GdLa3AsP7 (Cc)

The starting structure is that of LaP2 (Cc), with the La on one of its sites replaced by Gd, and the P on one of its sites replaced by As.

VASP relaxed the atoms and the lattice in PBE+U, with PBE PAW potentials (P, As, La, Gd), a 520 eV cutoff, Gaussian smearing of 0.1 eV, U = 6 eV on Gd f and 4×4×4 k-points along the computed cell's own vectors. The spins are collinear and spin–orbit coupling is left out, so no moment has an orbital part. An atom's moment is the part within a sphere round it, so the atoms' moments needn't add up to the cell's. In a test, a search of spin orders like the one below ended with antiparallel spins for three in four known antiferromagnets, and with parallel ones for seven in eight ferromagnets.

Computing times, on virtual CPUs of a shared Intel Xeon server
Method | k-points | Work | Runs | Total CPU time
PBE+U (VASP) | 4×4×4 | 1 cell of 24 atoms, relaxed | 3 | 12 h
A total includes any relaxation, mostly from another method's geometry, and further runs for band edges, spin states, other properties or references, whose cells and meshes can differ.

The PBE+U formation energy is against the pure elements, each relaxed by the same method, and has no fitted corrections. In a test on known compounds, such values lay typically 0.05 eV per atom from measured enthalpies, and over 0.18 in one case of ten. It doesn't show whether the crystal is stable against other compounds.

The crystal is monoclinic, Cc (No. 9), with a = 12.497 Å, b = 13.952 Å, c = 8.836 Å, β = 134.8°. These and the sites are of the conventional cell, and the computed one has 24 atoms.

Element | Site | Position | Spin moment in PBE+U (μB)
P | 4a | 0.0293, 0.7213, 0.4611 | −0.01
P | 4a | 0.3203, 0.1255, 0.2412 | −0.01
P | 4a | 0.3311, 0.0056, 0.4186 | 0.00
P | 4a | 0.3834, 0.3815, 0.0671 | 0.00
P | 4a | 0.3434, 0.6252, 0.2792 | −0.01
P | 4a | 0.0676, 0.1316, 0.3846 | −0.01
P | 4a | 0.4690, 0.1197, 0.9803 | −0.01
As | 4a | 0.1861, 0.3617, 0.2841 | −0.02
La | 4a | 0.1772, 0.2106, 0.7931 | 0.00
La | 4a | 0.0015, 0.0562, 0.0005 | −0.01
La | 4a | 0.0970, 0.5269, 0.3962 | −0.01
Gd | 4a | 0.3790, 0.2062, 0.6054 | 6.89

Property | Method and value
Net spin moment of the 24-atom cell | PBE+U gives 14.00 μB
Formation energy | PBE+U gives −1.081 eV/atom
Volume | PBE+U gives 22.79 Å³ per atom

In PBE+U the state given has parallel spins, and a gap at the computed k-points. Its spins started with sizes of 7 μB on Gd. The crystal was first relaxed from a start with parallel spins, and one other pattern of signs was then tried at that geometry. The first state is the one given. The other had antiparallel spins that cancel, and lay within 1 meV per atom of Gd of it, above or below. So small a difference leaves the true order open. The relaxation kept the symmetry of the atoms and their starting spins. Any distortions of under 0.02 Å were then averaged out.